Relaxed structures: CuFe2S3

Films of CuFe2S3 with (010) faces were cut to different thicknesses. Each has the bulk's composition, and bare surfaces. The in-plane lattice was held at the bulk's, and all atoms relaxed.

CuFe2S3 (Pnma), relaxed in r2SCAN:
{"group": "Pnma", "cell": {"a": 5.987, "b": 9.963, "c": 6.136}, "sites": [["Cu", "4c", 0.2286, 0.25, 0.0543], ["Fe", "8d", 0.1327, 0.0977, 0.5489], ["S", "4c", 0.1544, 0.75, 0.9054], ["S", "8d", 0.2039, 0.5687, 0.3472]]}

The (010) surface of CuFe2S3 (Pnma), 4.8 Å film, relaxed in r2SCAN:
12
Lattice="6.1378 0 0 0 5.9872 0 0 0 16.4708" pbc="T T F"
S 5.569 2.017 6.242
S 3.637 5.01 6.242
Fe 4.059 0.859 7.153
Fe 5.147 3.853 7.153
Cu 0.322 1.303 8.235
S 2.538 1.931 8.235
Cu 2.747 4.296 8.235
S 0.53 4.924 8.235
Fe 4.059 0.859 9.318
Fe 5.147 3.853 9.318
S 5.569 2.017 10.229
S 3.637 5.01 10.229

The (010) surface of CuFe2S3 (Pnma), 4.8 Å film, relaxed in PBEsol:
12
Lattice="6.2482 0 0 0 5.8574 0 0 0 16.4708" pbc="T T F"
S 5.671 1.957 6.232
S 3.701 4.886 6.232
Fe 4.143 0.838 7.147
Fe 5.23 3.767 7.147
Cu 0.309 1.318 8.235
S 2.598 1.881 8.235
Cu 2.815 4.247 8.235
S 0.527 4.81 8.235
Fe 4.143 0.838 9.324
Fe 5.23 3.767 9.324
S 5.671 1.957 10.239
S 3.701 4.886 10.239

The (010) surface of CuFe2S3 (Pnma), 9.6 Å film, relaxed in r2SCAN:
24
Lattice="6.1378 0 0 0 5.9872 0 0 0 21.2695" pbc="T T F"
S 5.572 1.747 6.22
S 3.634 4.74 6.22
Fe 4.577 0.241 7.387
Fe 4.629 3.235 7.387
S 2.945 1.743 7.88
S 0.124 4.737 7.88
Cu 0.683 1.66 8.063
Cu 2.386 4.654 8.063
Fe 3.532 0.654 9.657
Fe 5.675 3.648 9.657
S 5.496 1.539 9.945
S 3.71 4.532 9.945
S 2.427 1.455 11.325
S 0.642 4.448 11.325
Fe 0.463 2.339 11.613
Fe 2.606 5.333 11.613
Cu 3.752 1.333 13.206
Cu 5.455 4.327 13.206
S 6.014 1.25 13.39
S 3.193 4.244 13.39
Fe 1.508 2.752 13.883
Fe 1.56 5.746 13.883
S 2.503 1.247 15.05
S 0.565 4.241 15.05

The (010) surface of CuFe2S3 (Pnma), 9.6 Å film, relaxed in PBEsol (doubtful: this method may have relaxed the cell to another structure than the given one):
24
Lattice="6.2482 0 0 0 5.8574 0 0 0 21.2695" pbc="T T F"
S 5.574 1.933 6.204
S 3.798 4.862 6.204
Fe 4.391 0.62 7.375
Fe 4.981 3.548 7.375
Cu 0.516 1.308 8.045
S 2.741 1.877 8.049
Cu 2.608 4.237 8.045
S 0.383 4.806 8.049
Fe 3.502 0.735 9.709
Fe 5.87 3.664 9.709
S 5.42 1.613 9.892
S 3.953 4.542 9.892
S 2.295 1.316 11.377
S 0.829 4.245 11.377
Fe 0.378 2.194 11.56
Fe 2.746 5.122 11.56
S 5.866 1.052 13.22
Cu 3.64 1.62 13.224
S 3.507 3.981 13.22
Cu 5.732 4.549 13.224
Fe 1.267 2.309 13.894
Fe 1.857 5.238 13.894
S 2.45 0.996 15.065
S 0.674 3.925 15.065

The (010) surface of CuFe2S3 (Pnma), 14.4 Å film, relaxed in r2SCAN:
36
Lattice="6.1378 0 0 0 5.9872 0 0 0 26.0683" pbc="T T F"
S 5.529 1.885 6.107
S 3.677 4.878 6.107
Fe 4.568 0.381 7.31
Fe 4.638 3.375 7.31
S 2.914 1.868 7.784
S 0.155 4.862 7.784
Cu 0.655 1.753 7.934
Cu 2.414 4.747 7.934
Fe 3.489 0.762 9.564
Fe 5.718 3.755 9.564
S 5.421 1.663 9.805
S 3.785 4.657 9.805
S 2.245 1.394 11.198
S 0.824 4.388 11.198
Fe 0.366 2.323 11.519
Fe 2.703 5.317 11.519
S 5.61 1.097 13.034
Cu 3.454 1.791 13.034
S 3.596 4.091 13.034
Cu 5.753 4.785 13.034
Fe 0.366 2.323 14.549
Fe 2.703 5.317 14.549
S 2.245 1.394 14.87
S 0.824 4.388 14.87
S 5.421 1.663 16.263
S 3.785 4.657 16.263
Fe 3.489 0.762 16.504
Fe 5.718 3.755 16.504
Cu 0.655 1.753 18.134
Cu 2.414 4.747 18.134
S 2.914 1.868 18.285
S 0.155 4.862 18.285
Fe 4.568 0.381 18.758
Fe 4.638 3.375 18.758
S 5.529 1.885 19.962
S 3.677 4.878 19.962

The (010) surface of CuFe2S3 (Pnma), 14.4 Å film, relaxed in PBEsol (doubtful: this method may have relaxed the cell to another structure than the given one):
36
Lattice="6.2482 0 0 0 5.8574 0 0 0 26.0683" pbc="T T F"
S 5.547 1.996 6.213
S 3.826 4.925 6.213
Fe 4.351 0.701 7.39
Fe 5.021 3.629 7.39
Cu 0.483 1.332 8.037
Cu 2.641 4.26 8.037
S 2.692 1.926 8.067
S 0.432 4.855 8.067
Fe 3.481 0.819 9.744
Fe 5.891 3.748 9.744
S 5.395 1.71 9.896
S 3.978 4.639 9.896
S 2.15 1.278 11.314
S 0.974 4.207 11.314
Fe 0.325 2.209 11.614
Fe 2.799 5.138 11.614
S 5.667 0.884 13.034
Cu 3.54 1.536 13.034
S 3.706 3.813 13.034
Cu 5.833 4.464 13.034
Fe 0.325 2.209 14.455
Fe 2.799 5.138 14.455
S 2.15 1.278 14.754
S 0.974 4.207 14.754
S 5.395 1.71 16.173
S 3.978 4.639 16.173
Fe 3.481 0.819 16.325
Fe 5.891 3.748 16.325
Cu 0.483 1.332 18.032
S 2.692 1.926 18.001
Cu 2.641 4.26 18.032
S 0.432 4.855 18.001
Fe 4.351 0.701 18.679
Fe 5.021 3.629 18.679
S 5.547 1.996 19.855
S 3.826 4.925 19.855
